Relaxed structures: NiAgCu3

Biaxial strain was applied to NiAgCu3 in the (001) plane. Positive strain is tensile. Indices refer to the conventional cell of the ordered crystal (Imm2). The atoms and the rest of the lattice relaxed, so that the only stress is the imposed one.

NiAgCu3 (Imm2), relaxed in PBEsol:
{"group": "Imm2", "cell": {"a": 2.661, "b": 3.398, "c": 13.509}, "sites": [["Ag", "2a", 0, 0, 0.8008], ["Cu", "2a", 0, 0, 0.1867], ["Cu", "2a", 0, 0, 0.4137], ["Cu", "2a", 0, 0, 0.5956], ["Ni", "2a", 0, 0, 0.0033]]}

NiAgCu3 (Imm2), relaxed in HSE06:
{"group": "Imm2", "cell": {"a": 2.738, "b": 3.35, "c": 13.979}, "sites": [["Ag", "2a", 0, 0, 0.8014], ["Cu", "2a", 0, 0, 0.1854], ["Cu", "2a", 0, 0, 0.4151], ["Cu", "2a", 0, 0, 0.5944], ["Ni", "2a", 0, 0, 0.0037]]}

NiAgCu3 (Imm2), -3% biaxial strain in the (001) plane, relaxed in r2SCAN:
{"group": "Imm2", "cell": {"a": 2.623, "b": 3.201, "c": 14.646}, "sites": [["Ag", "2a", 0, 0, 0.8013], ["Cu", "2a", 0, 0, 0.1838], ["Cu", "2a", 0, 0, 0.4168], ["Cu", "2a", 0, 0, 0.5937], ["Ni", "2a", 0, 0, 0.0045]]}

NiAgCu3 (Imm2), -3% biaxial strain in the (001) plane, relaxed in PBEsol:
{"group": "Imm2", "cell": {"a": 2.581, "b": 3.296, "c": 14.151}, "sites": [["Ag", "2a", 0, 0, 0.8011], ["Cu", "2a", 0, 0, 0.1851], ["Cu", "2a", 0, 0, 0.4154], ["Cu", "2a", 0, 0, 0.5945], ["Ni", "2a", 0, 0, 0.0039]]}

NiAgCu3 (Imm2), -3% biaxial strain in the (001) plane, relaxed in HSE06:
{"group": "Imm2", "cell": {"a": 2.656, "b": 3.25, "c": 14.691}, "sites": [["Ag", "2a", 0, 0, 0.8017], ["Cu", "2a", 0, 0, 0.1843], ["Cu", "2a", 0, 0, 0.4165], ["Cu", "2a", 0, 0, 0.5931], ["Ni", "2a", 0, 0, 0.0044]]}

NiAgCu3 (Imm2), -1.5% biaxial strain in the (001) plane, relaxed in r2SCAN:
{"group": "Imm2", "cell": {"a": 2.663, "b": 3.251, "c": 14.249}, "sites": [["Ag", "2a", 0, 0, 0.8011], ["Cu", "2a", 0, 0, 0.1842], ["Cu", "2a", 0, 0, 0.4163], ["Cu", "2a", 0, 0, 0.5943], ["Ni", "2a", 0, 0, 0.0041]]}

NiAgCu3 (Imm2), -1.5% biaxial strain in the (001) plane, relaxed in PBEsol:
{"group": "Imm2", "cell": {"a": 2.621, "b": 3.347, "c": 13.802}, "sites": [["Ag", "2a", 0, 0, 0.8009], ["Cu", "2a", 0, 0, 0.1858], ["Cu", "2a", 0, 0, 0.4147], ["Cu", "2a", 0, 0, 0.5951], ["Ni", "2a", 0, 0, 0.0035]]}

NiAgCu3 (Imm2), -1.5% biaxial strain in the (001) plane, relaxed in HSE06:
{"group": "Imm2", "cell": {"a": 2.697, "b": 3.3, "c": 14.283}, "sites": [["Ag", "2a", 0, 0, 0.8015], ["Cu", "2a", 0, 0, 0.1848], ["Cu", "2a", 0, 0, 0.4158], ["Cu", "2a", 0, 0, 0.5938], ["Ni", "2a", 0, 0, 0.004]]}

NiAgCu3 (Imm2), +1.5% biaxial strain in the (001) plane, relaxed in r2SCAN:
{"group": "Imm2", "cell": {"a": 2.744, "b": 3.35, "c": 13.622}, "sites": [["Ag", "2a", 0, 0, 0.8008], ["Cu", "2a", 0, 0, 0.1857], ["Cu", "2a", 0, 0, 0.4146], ["Cu", "2a", 0, 0, 0.5954], ["Ni", "2a", 0, 0, 0.0035]]}

NiAgCu3 (Imm2), +1.5% biaxial strain in the (001) plane, relaxed in PBEsol:
{"group": "Imm2", "cell": {"a": 2.701, "b": 3.449, "c": 13.264}, "sites": [["Ag", "2a", 0, 0, 0.8007], ["Cu", "2a", 0, 0, 0.1878], ["Cu", "2a", 0, 0, 0.4126], ["Cu", "2a", 0, 0, 0.5959], ["Ni", "2a", 0, 0, 0.0031]]}

NiAgCu3 (Imm2), +1.5% biaxial strain in the (001) plane, relaxed in HSE06:
{"group": "Imm2", "cell": {"a": 2.779, "b": 3.401, "c": 13.701}, "sites": [["Ag", "2a", 0, 0, 0.8012], ["Cu", "2a", 0, 0, 0.1863], ["Cu", "2a", 0, 0, 0.4141], ["Cu", "2a", 0, 0, 0.5949], ["Ni", "2a", 0, 0, 0.0034]]}

NiAgCu3 (Imm2), +3% biaxial strain in the (001) plane, relaxed in r2SCAN:
{"group": "Imm2", "cell": {"a": 2.785, "b": 3.4, "c": 13.374}, "sites": [["Ag", "2a", 0, 0, 0.8007], ["Cu", "2a", 0, 0, 0.1868], ["Cu", "2a", 0, 0, 0.4134], ["Cu", "2a", 0, 0, 0.5957], ["Ni", "2a", 0, 0, 0.0033]]}

NiAgCu3 (Imm2), +3% biaxial strain in the (001) plane, relaxed in PBEsol:
{"group": "Imm2", "cell": {"a": 2.741, "b": 3.5, "c": 13.056}, "sites": [["Ag", "2a", 0, 0, 0.8006], ["Cu", "2a", 0, 0, 0.189], ["Cu", "2a", 0, 0, 0.4113], ["Cu", "2a", 0, 0, 0.596], ["Ni", "2a", 0, 0, 0.0031]]}

NiAgCu3 (Imm2), +3% biaxial strain in the (001) plane, relaxed in HSE06:
{"group": "Imm2", "cell": {"a": 2.82, "b": 3.451, "c": 13.469}, "sites": [["Ag", "2a", 0, 0, 0.8011], ["Cu", "2a", 0, 0, 0.1873], ["Cu", "2a", 0, 0, 0.413], ["Cu", "2a", 0, 0, 0.5953], ["Ni", "2a", 0, 0, 0.0033]]}

NiAgCu3 (Imm2), +3% biaxial strain in the (001) plane, other dimensions held, relaxed in r2SCAN:
{"group": "Imm2", "cell": {"a": 2.785, "b": 3.4, "c": 13.912}, "sites": [["Ag", "2a", 0, 0, 0.8011], ["Cu", "2a", 0, 0, 0.1843], ["Cu", "2a", 0, 0, 0.416], ["Cu", "2a", 0, 0, 0.5949], ["Ni", "2a", 0, 0, 0.0038]]}

NiAgCu3 (Imm2), +3% biaxial strain in the (001) plane, other dimensions held, relaxed in PBEsol:
{"group": "Imm2", "cell": {"a": 2.741, "b": 3.5, "c": 13.509}, "sites": [["Ag", "2a", 0, 0, 0.8009], ["Cu", "2a", 0, 0, 0.1867], ["Cu", "2a", 0, 0, 0.4136], ["Cu", "2a", 0, 0, 0.5956], ["Ni", "2a", 0, 0, 0.0032]]}

NiAgCu3 (Imm2), +3% biaxial strain in the (001) plane, other dimensions held, relaxed in HSE06:
{"group": "Imm2", "cell": {"a": 2.82, "b": 3.451, "c": 13.978}, "sites": [["Ag", "2a", 0, 0, 0.8016], ["Cu", "2a", 0, 0, 0.1851], ["Cu", "2a", 0, 0, 0.4153], ["Cu", "2a", 0, 0, 0.5944], ["Ni", "2a", 0, 0, 0.0037]]}
